Relaxed structures: HgZnS2

One point defect at a time was put into HgZnS2: S vacancy (next to 1 Hg and 3 Zn); Hg-on-Zn antisite; Zn-on-Hg antisite. The perfect cell has 28 atoms. Its lattice was held, and the atoms relaxed.

HgZnS2 (R3m), relaxed in HSE06 (VASP):
{"group": "R3m", "cell": {"a": 3.999, "c": 19.794}, "sites": [["Hg", "3a", 0, 0, 0.0028], ["S", "3a", 0, 0, 0.1306], ["S", "3a", 0, 0, 0.6172], ["Zn", "3a", 0, 0, 0.4993]]}

A neutral S vacancy (next to 1 Hg and 3 Zn) in HgZnS2 (R3m), 28-atom cell, relaxed in HSE06 (VASP):
{"group": "R3", "cell": {"a": 10.579, "c": 19.794}, "sites": [["Hg", "3a", 0, 0, 0.9139], ["Hg", "9b", 0.0512, 0.794, 0.6742], ["Hg", "9b", 0.1466, 0.418, 0.0057], ["S", "3a", 0, 0, 0.3859], ["S", "9b", 0.0406, 0.8066, 0.5413], ["S", "9b", 0.0438, 0.8371, 0.0483], ["S", "9b", 0.1427, 0.4347, 0.8745], ["S", "9b", 0.1471, 0.4309, 0.3859], ["Zn", "3a", 0, 0, 0.5048], ["Zn", "9b", 0.0405, 0.8072, 0.1644], ["Zn", "9b", 0.1031, 0.3767, 0.4978]]}

A neutral S vacancy (next to 1 Hg and 3 Zn) in HgZnS2 (R3m), 28-atom cell, relaxed in PBEsol (VASP):
{"group": "R3", "cell": {"a": 10.467, "c": 19.662}, "sites": [["Hg", "3a", 0, 0, 0.0889], ["Hg", "9b", 0.0625, 0.2506, 0.66], ["Hg", "9b", 0.1232, 0.7159, 0.9932], ["S", "3a", 0, 0, 0.6139], ["S", "9b", 0.0422, 0.2324, 0.7918], ["S", "9b", 0.0482, 0.2333, 0.28], ["S", "9b", 0.1385, 0.7062, 0.1259], ["S", "9b", 0.1768, 0.7089, 0.6187], ["Zn", "3a", 0, 0, 0.4955], ["Zn", "9b", 0.0477, 0.4398, 0.8346], ["Zn", "9b", 0.1418, 0.708, 0.5027]]}

A neutral S vacancy (next to 1 Hg and 3 Zn) in HgZnS2 (R3m), 28-atom cell, relaxed in r2SCAN (VASP):
{"group": "R3", "cell": {"a": 10.521, "c": 19.845}, "sites": [["Hg", "3a", 0, 0, 0.092], ["Hg", "9b", 0.0624, 0.25, 0.6607], ["Hg", "9b", 0.1231, 0.7158, 0.9931], ["S", "3a", 0, 0, 0.6129], ["S", "9b", 0.0417, 0.2321, 0.7921], ["S", "9b", 0.0483, 0.2336, 0.2794], ["S", "9b", 0.1393, 0.7071, 0.1258], ["S", "9b", 0.1742, 0.71, 0.6175], ["Zn", "3a", 0, 0, 0.495], ["Zn", "9b", 0.0445, 0.437, 0.8353], ["Zn", "9b", 0.1407, 0.7075, 0.5025]]}

A neutral Hg-on-Zn antisite in HgZnS2 (R3m), 28-atom cell, relaxed in HSE06 (VASP):
{"group": "R3", "cell": {"a": 10.579, "c": 19.794}, "sites": [["Hg", "3a", 0, 0, 0.0729], ["Hg", "3a", 0, 0, 0.5679], ["Hg", "9b", 0.0482, 0.8069, 0.2378], ["Hg", "9b", 0.1394, 0.4247, 0.5667], ["S", "3a", 0, 0, 0.4407], ["S", "3a", 0, 0, 0.9455], ["S", "9b", 0.0504, 0.8128, 0.6217], ["S", "9b", 0.0511, 0.7966, 0.1103], ["S", "9b", 0.1399, 0.4284, 0.4395], ["S", "9b", 0.1433, 0.429, 0.954], ["Zn", "9b", 0.0439, 0.8096, 0.7392], ["Zn", "9b", 0.144, 0.4316, 0.0716]]}

A neutral Hg-on-Zn antisite in HgZnS2 (R3m), 28-atom cell, relaxed in PBEsol (VASP):
{"group": "R3", "cell": {"a": 10.467, "c": 19.662}, "sites": [["Hg", "3a", 0, 0, 0.2128], ["Hg", "3a", 0, 0, 0.7184], ["Hg", "9b", 0.0482, 0.2427, 0.3864], ["Hg", "9b", 0.1403, 0.7155, 0.715], ["S", "3a", 0, 0, 0.3402], ["S", "3a", 0, 0, 0.8454], ["S", "9b", 0.0445, 0.2383, 0.5134], ["S", "9b", 0.048, 0.2377, 0.9976], ["S", "9b", 0.129, 0.7181, 0.8422], ["S", "9b", 0.1466, 0.7174, 0.3297], ["Zn", "9b", 0.0454, 0.2347, 0.8806], ["Zn", "9b", 0.1429, 0.7101, 0.2128]]}

A neutral Hg-on-Zn antisite in HgZnS2 (R3m), 28-atom cell, relaxed in r2SCAN (VASP):
{"group": "R3", "cell": {"a": 10.521, "c": 19.845}, "sites": [["Hg", "3a", 0, 0, 0.4334], ["Hg", "3a", 0, 0, 0.9275], ["Hg", "9b", 0.0495, 0.2436, 0.1011], ["Hg", "9b", 0.1406, 0.7154, 0.4294], ["S", "3a", 0, 0, 0.0545], ["S", "3a", 0, 0, 0.5598], ["S", "9b", 0.0447, 0.2386, 0.2276], ["S", "9b", 0.0482, 0.2383, 0.7114], ["S", "9b", 0.1282, 0.718, 0.5563], ["S", "9b", 0.1465, 0.7169, 0.0433], ["Zn", "9b", 0.0459, 0.2349, 0.5953], ["Zn", "9b", 0.1436, 0.7105, 0.9272]]}

A neutral Zn-on-Hg antisite in HgZnS2 (R3m), 28-atom cell, relaxed in HSE06 (VASP):
{"group": "R3", "cell": {"a": 10.579, "c": 19.794}, "sites": [["Hg", "9b", 0.05, 0.8084, 0.6634], ["Hg", "9b", 0.1414, 0.4244, 0.9982], ["S", "3a", 0, 0, 0.3814], ["S", "3a", 0, 0, 0.8789], ["S", "9b", 0.0439, 0.8213, 0.0461], ["S", "9b", 0.0455, 0.8073, 0.5349], ["S", "9b", 0.1423, 0.4277, 0.8694], ["S", "9b", 0.1462, 0.4299, 0.3836], ["Zn", "3a", 0, 0, 0.0004], ["Zn", "3a", 0, 0, 0.4997], ["Zn", "9b", 0.0472, 0.8118, 0.1653], ["Zn", "9b", 0.1464, 0.432, 0.5023]]}

A neutral Zn-on-Hg antisite in HgZnS2 (R3m), 28-atom cell, relaxed in PBEsol (VASP):
{"group": "R3", "cell": {"a": 10.467, "c": 19.662}, "sites": [["Hg", "9b", 0.0501, 0.2425, 0.6689], ["Hg", "9b", 0.1418, 0.7169, 0.004], ["S", "3a", 0, 0, 0.1205], ["S", "3a", 0, 0, 0.618], ["S", "9b", 0.0478, 0.2388, 0.7977], ["S", "9b", 0.0498, 0.2363, 0.2821], ["S", "9b", 0.1406, 0.7121, 0.1325], ["S", "9b", 0.1554, 0.7104, 0.62], ["Zn", "3a", 0, 0, 0.5003], ["Zn", "3a", 0, 0, 0.9996], ["Zn", "9b", 0.0474, 0.2342, 0.1639], ["Zn", "9b", 0.145, 0.7137, 0.5014]]}

A neutral Zn-on-Hg antisite in HgZnS2 (R3m), 28-atom cell, relaxed in r2SCAN (VASP):
{"group": "R3", "cell": {"a": 10.521, "c": 19.845}, "sites": [["Hg", "9b", 0.05, 0.2426, 0.6693], ["Hg", "9b", 0.1418, 0.7164, 0.0044], ["S", "3a", 0, 0, 0.12], ["S", "3a", 0, 0, 0.6176], ["S", "9b", 0.048, 0.2388, 0.7978], ["S", "9b", 0.0496, 0.2362, 0.2815], ["S", "9b", 0.1405, 0.712, 0.1325], ["S", "9b", 0.1554, 0.7102, 0.6198], ["Zn", "3a", 0, 0, 0.5006], ["Zn", "3a", 0, 0, 0.9992], ["Zn", "9b", 0.0473, 0.234, 0.1639], ["Zn", "9b", 0.1455, 0.7143, 0.5018]]}
